Relaxed structures: WB2

The amount of Ta in WB2 was varied, by putting it in place of one W atom in cells of 48 and 12 atoms. In each cell the atoms and the lattice relaxed.

WB2 (P63/mmc), relaxed in AM05 (Quantum ESPRESSO):
{"group": "P6_3/mmc", "cell": {"a": 2.996, "c": 13.923}, "sites": [["B", "2b", 0, 0, 0.25], ["B", "2d", "1/3", "2/3", 0.75], ["B", "4f", "1/3", "2/3", 0.5233], ["W", "4f", "1/3", "2/3", 0.1357]]}

WB2 (P63/mmc), relaxed in MS2 (GPAW):
{"group": "P6_3/mmc", "cell": {"a": 2.984, "c": 14.054}, "sites": [["B", "2b", 0, 0, 0.25], ["B", "2d", "1/3", "2/3", 0.75], ["B", "4f", "1/3", "2/3", 0.5221], ["W", "4f", "1/3", "2/3", 0.1347]]}

Ta substituting for W in WB2 (P63/mmc), 6.25% Ta, relaxed in r2SCAN (VASP):
{"group": "P3m1", "cell": {"a": 6.029, "c": 14.01}, "sites": [["B", "1a", 0, 0, 0.5231], ["B", "1a", 0, 0, 0.7497], ["B", "1a", 0, 0, 0.9758], ["B", "1b", "1/3", "2/3", 0.25], ["B", "1b", "1/3", "2/3", 0.7494], ["B", "1c", "2/3", "1/3", 0.0231], ["B", "1c", "2/3", "1/3", 0.2502], ["B", "1c", "2/3", "1/3", 0.4769], ["B", "3d", 0, 0.5, 0.7497], ["B", "3d", 0.0001, 0.5, 0.5234], ["B", "3d", 0.0005, 0.5002, 0.9768], ["B", "3d", 0.1666, 0.3332, 0.4773], ["B", "3d", 0.1671, 0.3342, 0.2513], ["B", "3d", 0.1674, 0.3348, 0.0216], ["B", "3d", 0.3335, 0.1667, 0.7499], ["B", "3d", 0.3336, 0.1668, 0.2505], ["Ta", "1a", 0, 0, 0.1359], ["W", "1a", 0, 0, 0.3651], ["W", "1c", "2/3", "1/3", 0.6357], ["W", "1c", "2/3", "1/3", 0.8647], ["W", "3d", 0.1666, 0.3332, 0.6355], ["W", "3d", 0.1671, 0.3341, 0.8635], ["W", "3d", 0.5, 0, 0.1355], ["W", "3d", 0.5003, 0.0006, 0.3653]]}

Ta substituting for W in WB2 (P63/mmc), 6.25% Ta, relaxed in PBEsol (GPAW):
{"group": "P3m1", "cell": {"a": 6.005, "c": 13.979}, "sites": [["B", "1a", 0, 0, 0.5232], ["B", "1a", 0, 0, 0.7497], ["B", "1a", 0, 0, 0.9757], ["B", "1b", "1/3", "2/3", 0.2501], ["B", "1b", "1/3", "2/3", 0.7494], ["B", "1c", "2/3", "1/3", 0.0232], ["B", "1c", "2/3", "1/3", 0.2503], ["B", "1c", "2/3", "1/3", 0.4769], ["B", "3d", 0.0001, 0.5, 0.5234], ["B", "3d", 0.0004, 0.5002, 0.9767], ["B", "3d", 0.1666, 0.3332, 0.4771], ["B", "3d", 0.1671, 0.3341, 0.2512], ["B", "3d", 0.1674, 0.3349, 0.0217], ["B", "3d", 0.3335, 0.1667, 0.7499], ["B", "3d", 0.3337, 0.1668, 0.2505], ["B", "3d", 0.5, 0, 0.7497], ["Ta", "1a", 0, 0, 0.1361], ["W", "1a", 0, 0, 0.365], ["W", "1c", "2/3", "1/3", 0.6357], ["W", "1c", "2/3", "1/3", 0.8646], ["W", "3d", 0.0001, 0.5, 0.1356], ["W", "3d", 0.1666, 0.3332, 0.6356], ["W", "3d", 0.167, 0.3341, 0.8635], ["W", "3d", 0.5003, 0.0006, 0.3652]]}

Ta substituting for W in WB2 (P63/mmc), 25% Ta, relaxed in r2SCAN (VASP):
12
Lattice="3.0212 0 0 -1.5106 2.6164 0 0 0 14.1143" pbc="T T T"
B 1.511 0.872 0.256
Ta 0 1.744 1.918
B 0 0 3.557
B 1.511 0.872 3.595
W 0 1.744 5.187
B 1.511 0.872 6.75
B 0 1.744 7.395
W 1.511 0.872 8.977
B 0 0 10.566
B 0 1.744 10.564
W 1.511 0.872 12.162
B 0 1.744 13.758

Ta substituting for W in WB2 (P63/mmc), 25% Ta, relaxed in PBEsol (GPAW):
12
Lattice="3.0091 0 0 -1.5046 2.606 0 0 0 14.08" pbc="T T T"
B 1.505 0.869 0.259
Ta 0 1.737 1.917
B 0 0 3.55
B 1.505 0.869 3.585
W 0 1.737 5.171
B 1.505 0.869 6.732
B 0 1.737 7.379
W 1.505 0.869 8.955
B 0 0 10.541
B 0 1.737 10.538
W 1.505 0.869 12.133
B 0 1.737 13.722

Ta substituting for W in WB2 (P63/mmc), 25% Ta, relaxed in AM05 (Quantum ESPRESSO):
12
Lattice="3.0047 0 0 -1.5024 2.6022 0 0 0 14.0526" pbc="T T T"
B 1.502 0.867 0.261
Ta 0 1.735 1.915
B 0 0 3.542
B 1.502 0.867 3.576
W 0 1.735 5.158
B 1.502 0.867 6.716
B 0 1.735 7.366
W 1.502 0.867 8.939
B 0 0 10.521
B 0 1.735 10.519
W 1.502 0.867 12.108
B 0 1.735 13.695

Ta substituting for W in WB2 (P63/mmc), 25% Ta, relaxed in MS2 (GPAW):
12
Lattice="2.9925 0 0 -1.4963 2.5916 0 0 0 14.1954" pbc="T T T"
B 1.496 0.864 0.246
Ta 0 1.728 1.919
B 0 0 3.578
B 1.496 0.864 3.609
W 0 1.728 5.231
B 1.496 0.864 6.801
B 0 1.728 7.426
W 1.496 0.864 9.017
B 0 0 10.625
B 0 1.728 10.628
W 1.496 0.864 12.247
B 0 1.728 13.848
